Orthorhombic LiCuZnHfS4 from first principles

LiCuZnHfS4 was built from Cu2ZnSnS4 (P-42m) by replacing Sn by Hf, then replacing 50% of the Cu by Li in an ordered pattern.

We optimised the atoms and lattice with plane-wave PBEsol in VASP, keeping the symmetry. We then ran the hybrid HSE06 (Quantum ESPRESSO) on the result. For comparison we relaxed it with the machine-learned potential SevenNet-0.

Computing times, on virtual CPUs of a shared Intel Xeon server
Method | k-points | One run
PBEsol (VASP) | 5×5×5 | not given
r2SCAN (GPAW) | 5×5×5 | 6.2 min on 2 CPUs
HSE06 (Quantum ESPRESSO) | 3×3×3 | not given
RS-DDH (VASP) | 3×3×3 | not given
SevenNet-0 | n/a | under 1 s on 1 CPU
One run is the wall time to compute the 8-atom cell from scratch, at fixed geometry with those k-points, plus any analysis of its bands, orbitals and charges, which differs between methods. One run of RS-DDH (VASP) leaves out the run for its permittivity.

The HSE06 k-mesh misses a band edge, which was reached by a step of 0.15 eV along the PBEsol bands. The formation energy's elemental references include the S8 molecule.

The crystal is orthorhombic (P222). Its primitive cell in fractional coordinates:
a, b, c = 5.503, 5.358, 5.404 Å; α, β, γ = 90°, 90°, 90°
S 0.2488 0.2613 0.2451
S 0.2488 0.7387 0.7549
S 0.7512 0.7387 0.2451
S 0.7512 0.2613 0.7549
Li 0.5 0 0
Cu 0 0.5 0
Zn 0.5 0.5 0.5
Hf 0 0 0.5

Li has 4 S at 2.37 Å; Hf has 4 S at 2.39 Å; Zn has 4 S at 2.33 Å.

At 0 K, PBEsol finds no imaginary vibration at the zone centre. Its PBEsol energy of mixing from Cu2ZnHfS4 and Li2ZnHfS4 in the P-42m structure is +5 meV/atom.

Property | Method and value
Band gap (eV) | PBEsol gives 1.30, HSE06 gives 2.33
Formation energy (eV/atom) | PBEsol gives −1.005, SevenNet-0 gives −1.004
Volume per atom (Å³) | PBEsol gives 19.92, SevenNet-0 gives 20.90
Mean static permittivity | PBEsol gives 9.5
Bulk modulus (GPa) | PBEsol gives 62, SevenNet-0 gives 53
Harmonic-mean electron mass (m_e) | PBEsol gives 0.495

In PBEsol the gap is indirect; the valence edge is mainly Cu d and S p; the conduction edge is mainly Hf d and Zn s.